Relaxed structures: BiFeO3

Superlattices of BiFeO3 and BiScO3 were built with (0001) interfaces. Each has n planes of Fe and then n of Sc, and n was varied. Each stands free: its atoms and lattice relaxed, so the two kinds of layer share one in-plane lattice. The two pure crystals are given unstrained, in the same structure.

BiFeO3 (R3c), spin-polarized, not the ground state, relaxed in PBE (GPAW):
{"group": "R3c", "cell": {"a": 5.583, "c": 13.93}, "sites": [["Bi", "6a", 0, 0, 0.4975], ["Fe", "6a", 0, 0, 0.2161], ["O", "18b", 0.1048, 0.3477, 0.2878]]}

Bi2ScFeO6 (R3), 1 + 1 superlattice, spin-polarized, relaxed in PBE (GPAW):
{"group": "R3", "cell": {"a": 5.714, "c": 14.404}, "sites": [["Bi", "3a", 0, 0, 0.4945], ["Bi", "3a", 0, 0, 0.9976], ["Fe", "3a", 0, 0, 0.2771], ["O", "9b", 0.0158, 0.5834, 0.5504], ["O", "9b", 0.0248, 0.4304, 0.0488], ["Sc", "3a", 0, 0, 0.7794]]}

Bi2ScFeO6 (R3), 2 + 2 superlattice, spin-polarized, relaxed in PBE (GPAW):
{"group": "R3", "cell": {"a": 5.718, "c": 28.856}, "sites": [["Bi", "3a", 0, 0, 0.2537], ["Bi", "3a", 0, 0, 0.5041], ["Bi", "3a", 0, 0, 0.7511], ["Bi", "3a", 0, 0, 0.9995], ["Fe", "3a", 0, 0, 0.3626], ["Fe", "3a", 0, 0, 0.6116], ["O", "9b", 0.0163, 0.4305, 0.7239], ["O", "9b", 0.017, 0.5919, 0.9752], ["O", "9b", 0.0233, 0.591, 0.4748], ["O", "9b", 0.0237, 0.432, 0.2266], ["Sc", "3a", 0, 0, 0.1096], ["Sc", "3a", 0, 0, 0.8604]]}
